Computed properties of Mg2Cd2S3Se (P4/mmm)

This crystal was built from Pb2Cd2S3Se (P4/mmm; itself made from PbS by substitution) by replacing Pb by Mg.

We optimised the atoms and lattice with plane-wave r2SCAN in VASP, keeping the symmetry. We then ran the hybrid HSE06 (VASP) on the result. For comparison we relaxed it with PBEsol (VASP) and the machine-learned potential MACE-MPA-0.

Computing times, on virtual CPUs of a shared Intel Xeon server
Method | k-points | One run
r2SCAN (VASP) | 6×6×6 | not given
r2SCAN (GPAW) | 6×6×6 | 3.2 min on 4 CPUs
PBEsol (VASP) | 6×6×6 | not given
HSE06 (VASP) | 6×6×6 | not given
MACE-MPA-0 | n/a | under 1 s on 1 CPU
One run is the wall time to compute the 8-atom cell from scratch, at fixed geometry with those k-points, plus any analysis of its bands, orbitals and charges, which differs between methods. HSE06 (VASP) takes its exact exchange from every second k-point along each axis.

The formation energy's elemental references include the S8 molecule. The density of states is a broadened average over interpolated bands, and can be 20% or more from the value at the Fermi level itself.

{"space_group": "P4/mmm (No. 123)", "abc_angstrom": [5.407, 5.407, 5.424], "angles": [90, 90, 90], "sites": [["S", "2e", 0, 0.5, 0.5], ["S", "1c", 0.5, 0.5, 0], ["Se", "1a", 0, 0, 0], ["Cd", "1d", 0.5, 0.5, 0.5], ["Cd", "1b", 0, 0, 0.5], ["Mg", "2f", 0, 0.5, 0]]}

Property | Method and value
Band gap (eV) | r2SCAN gives 0.42, HSE06 gives 0.89, PBEsol gives 0.00
Formation energy (eV/atom) | r2SCAN gives −1.120, PBEsol gives −0.941, MACE-MPA-0 gives −0.904
Volume per atom (Å³) | r2SCAN gives 19.82, PBEsol gives 19.42, MACE-MPA-0 gives 20.26
Bulk modulus (GPa) | MACE-MPA-0 gives 71
Density of states at E_F (states/eV per atom) | PBEsol gives 0.03

In r2SCAN the gap is indirect; the valence edge is mainly Se p and S p; the conduction edge is mainly Cd s.

At 0 K, MACE-MPA-0 finds no imaginary vibration in a supercell of 64 atoms.